Relaxed structures: In4N2AsSb

A uniaxial stress strained In4N2AsSb along [100]. Positive strain is tensile. Indices refer to the conventional cell of the ordered crystal (P-4m2). The atoms and the rest of the lattice relaxed, so that the only stress is the imposed one.

In4N2AsSb (P-4m2), +0.5% uniaxial strain along [100], relaxed in r2SCAN (VASP):
{"group": "Pmm2", "cell": {"a": 3.935, "b": 3.962, "c": 11.638}, "sites": [["As", "1d", 0.5, 0.5, 0.9996], ["In", "1b", 0, 0.5, 0.1424], ["In", "1b", 0, 0.5, 0.671], ["In", "1c", 0.5, 0, 0.3298], ["In", "1c", 0.5, 0, 0.8581], ["N", "1a", 0, 0, 0.2377], ["N", "1a", 0, 0, 0.7618], ["Sb", "1d", 0.5, 0.5, 0.4995]]}

In4N2AsSb (P-4m2), +0.5% uniaxial strain along [100], relaxed in PBEsol (VASP):
{"group": "Pmm2", "cell": {"a": 3.907, "b": 3.929, "c": 11.684}, "sites": [["As", "1d", 0.5, 0.5, 0.9997], ["In", "1b", 0, 0.5, 0.1424], ["In", "1b", 0, 0.5, 0.672], ["In", "1c", 0.5, 0, 0.3286], ["In", "1c", 0.5, 0, 0.858], ["N", "1a", 0, 0, 0.2376], ["N", "1a", 0, 0, 0.762], ["Sb", "1d", 0.5, 0.5, 0.4997]]}

In4N2AsSb (P-4m2), +1% uniaxial strain along [100], relaxed in r2SCAN (VASP):
{"group": "Pmm2", "cell": {"a": 3.929, "b": 3.982, "c": 11.608}, "sites": [["As", "1d", 0.5, 0.5, 0.9993], ["In", "1b", 0, 0.5, 0.1428], ["In", "1b", 0, 0.5, 0.6712], ["In", "1c", 0.5, 0, 0.3303], ["In", "1c", 0.5, 0, 0.8583], ["N", "1a", 0, 0, 0.2375], ["N", "1a", 0, 0, 0.7616], ["Sb", "1d", 0.5, 0.5, 0.4991]]}

In4N2AsSb (P-4m2), +1% uniaxial strain along [100], relaxed in PBEsol (VASP):
{"group": "Pmm2", "cell": {"a": 3.905, "b": 3.949, "c": 11.652}, "sites": [["As", "1d", 0.5, 0.5, 0.9994], ["In", "1b", 0, 0.5, 0.1427], ["In", "1b", 0, 0.5, 0.6724], ["In", "1c", 0.5, 0, 0.3288], ["In", "1c", 0.5, 0, 0.8582], ["N", "1a", 0, 0, 0.2374], ["N", "1a", 0, 0, 0.7619], ["Sb", "1d", 0.5, 0.5, 0.4994]]}

In4N2AsSb (P-4m2), +1.5% uniaxial strain along [100], relaxed in r2SCAN (VASP):
{"group": "Pmm2", "cell": {"a": 3.925, "b": 4.002, "c": 11.573}, "sites": [["As", "1d", 0.5, 0.5, 0.999], ["In", "1b", 0, 0.5, 0.1432], ["In", "1b", 0, 0.5, 0.6714], ["In", "1c", 0.5, 0, 0.3307], ["In", "1c", 0.5, 0, 0.8584], ["N", "1a", 0, 0, 0.2373], ["N", "1a", 0, 0, 0.7614], ["Sb", "1d", 0.5, 0.5, 0.4987]]}

In4N2AsSb (P-4m2), +1.5% uniaxial strain along [100], relaxed in PBEsol (VASP):
{"group": "Pmm2", "cell": {"a": 3.902, "b": 3.969, "c": 11.622}, "sites": [["As", "1d", 0.5, 0.5, 0.9991], ["In", "1b", 0, 0.5, 0.143], ["In", "1b", 0, 0.5, 0.6728], ["In", "1c", 0.5, 0, 0.3289], ["In", "1c", 0.5, 0, 0.8583], ["N", "1a", 0, 0, 0.2371], ["N", "1a", 0, 0, 0.7617], ["Sb", "1d", 0.5, 0.5, 0.4991]]}

In4N2AsSb (P-4m2), +1.5% uniaxial strain along [100], other dimensions held, relaxed in r2SCAN (VASP):
{"group": "Pmm2", "cell": {"a": 3.943, "b": 4.002, "c": 11.663}, "sites": [["As", "1d", 0.5, 0.5, 0.9992], ["In", "1b", 0, 0.5, 0.1426], ["In", "1b", 0, 0.5, 0.6713], ["In", "1c", 0.5, 0, 0.3303], ["In", "1c", 0.5, 0, 0.8585], ["N", "1a", 0, 0, 0.2374], ["N", "1a", 0, 0, 0.7617], ["Sb", "1d", 0.5, 0.5, 0.499]]}

In4N2AsSb (P-4m2), +1.5% uniaxial strain along [100], other dimensions held, relaxed in PBEsol (VASP):
{"group": "Pmm2", "cell": {"a": 3.91, "b": 3.969, "c": 11.717}, "sites": [["As", "1d", 0.5, 0.5, 0.9992], ["In", "1b", 0, 0.5, 0.1425], ["In", "1b", 0, 0.5, 0.6728], ["In", "1c", 0.5, 0, 0.3288], ["In", "1c", 0.5, 0, 0.8585], ["N", "1a", 0, 0, 0.2371], ["N", "1a", 0, 0, 0.7619], ["Sb", "1d", 0.5, 0.5, 0.4992]]}
